Orthorhombic Ca2ZnF6 from first principles

This crystal was built from Ca2MgF6 (Immm; itself made from CaF2 by substitution) by replacing Mg by Zn.

Method
PBEsol: plane-wave DFT (Quantum ESPRESSO), gave the structure
PBE0@PBE: hybrid DFT (GPAW), at the PBEsol geometry
SevenNet-0: machine-learned potential, relaxed for itself

Computing times, on virtual CPUs of a shared server
Method | k-points | One run
PBEsol (Quantum ESPRESSO) | 7×7×7 | 3 min on 2 CPUs
PBE0@PBE (GPAW) | 4×4×4 | not given
SevenNet-0 | n/a | under 1 s on 1 CPU
One run is the wall time to compute the 9-atom cell from scratch, at fixed geometry with those k-points, plus any analysis of its bands, orbitals and charges, which differs between methods.

A machine-learned potential finds that this structure, once disturbed, distorts and gains at least 41 meV per atom.

Structure
The crystal is orthorhombic (Immm). Its primitive cell in fractional coordinates:
a, b, c = 3.764, 5.287, 6.421 Å; α, β, γ = 114.31°, 107.04°, 90°
F 0.3409 0.099 0.6818
F 0.3409 0.5828 0.6818
F 0.6591 0.4172 0.3182
F 0.6591 0.901 0.3182
F 0 0.7343 0
F 0 0.2657 0
Zn 0.5 0.5 0
Ca 0.8358 0.8358 0.6716
Ca 0.1642 0.1642 0.3284

Ca has 8 F at 2.30 to 2.34 Å; Zn has 8 F at 2.18 to 2.25 Å.

Stability
At 0 K, SevenNet-0 finds it unstable against strain.

Properties
Method | Band gap (eV) | Formation energy (eV/atom) | Volume per atom (Å³) | Harmonic-mean electron mass (m_e)
PBEsol | 5.20 | −3.346 | 12.25 | 0.607
PBE0@PBE | 8.41 | n/a | n/a | n/a
SevenNet-0 | n/a | −3.303 | 12.90 | n/a

In PBEsol the gap is indirect; the valence edge is mainly F p.